Relaxed structures: TiHg

Films of TiHg were cut with (110) or (101) faces. Each has the bulk's composition, and bare surfaces. The in-plane lattice was held at the bulk's, and all atoms relaxed.

TiHg (P4/mmm), spin-polarized, relaxed in r2SCAN:
{"group": "P4/mmm", "cell": {"a": 2.997, "c": 4.133}, "sites": [["Hg", "1d", 0.5, 0.5, 0.5], ["Ti", "1a", 0, 0, 0]]}

TiHg (P4/mmm), spin-polarized, relaxed in PBEsol:
{"group": "P4/mmm", "cell": {"a": 2.98, "c": 4.036}, "sites": [["Hg", "1d", 0.5, 0.5, 0.5], ["Ti", "1a", 0, 0, 0]]}

The (110) surface of TiHg (P4/mmm), 12.7 Å film, spin-polarized, relaxed in r2SCAN:
12
Lattice="4.1336 0 0 0 4.2382 0 0 0 23.5906" pbc="T T F"
Hg 2.067 0 6.385
Ti 0 2.119 6.635
Ti 0 0 8.598
Hg 2.067 2.119 8.633
Hg 2.067 0 10.708
Ti 0 2.119 10.756
Ti 0 0 12.834
Hg 2.067 2.119 12.883
Hg 2.067 0 14.958
Ti 0 2.119 14.993
Ti 0 0 16.956
Hg 2.067 2.119 17.206

The (110) surface of TiHg (P4/mmm), 12.7 Å film, spin-polarized, relaxed in PBEsol (doubtful):
12
Lattice="4.0358 0 0 0 4.2146 0 0 0 23.5906" pbc="T T F"
Hg 2.018 0 6.456
Ti 0 2.107 6.689
Ti 0 0 8.609
Hg 2.018 2.107 8.656
Hg 2.018 0 10.738
Ti 0 2.107 10.755
Ti 0 0 12.836
Hg 2.018 2.107 12.853
Hg 2.018 0 14.934
Ti 0 2.107 14.982
Ti 0 0 16.902
Hg 2.018 2.107 17.135

The (101) surface of TiHg (P4/mmm), 14.4 Å film, spin-polarized, relaxed in r2SCAN:
12
Lattice="5.1048 0 0 0 2.9969 0 0 0 24.9896" pbc="T T F"
Hg 0.493 1.498 6.312
Ti 3.03 0 6.573
Ti 1.376 0 8.809
Hg 3.953 1.498 8.887
Hg 2.111 1.498 11.248
Ti 4.657 0 11.332
Ti 2.927 0 13.657
Hg 0.368 1.498 13.741
Hg 3.632 1.498 16.102
Ti 1.104 0 16.18
Ti 4.554 0 18.417
Hg 1.987 1.498 18.678

The (101) surface of TiHg (P4/mmm), 14.4 Å film, spin-polarized, relaxed in PBEsol (doubtful):
12
Lattice="5.0167 0 0 0 2.9802 0 0 0 24.9896" pbc="T T F"
Hg 0.492 1.49 6.393
Ti 2.972 0 6.651
Ti 1.343 0 8.867
Hg 3.87 1.49 8.927
Ti 4.604 0 11.321
Hg 2.09 1.49 11.283
Ti 2.85 0 13.669
Hg 0.347 1.49 13.707
Ti 1.093 0 16.122
Hg 3.584 1.49 16.062
Ti 4.481 0 18.339
Hg 1.945 1.49 18.596
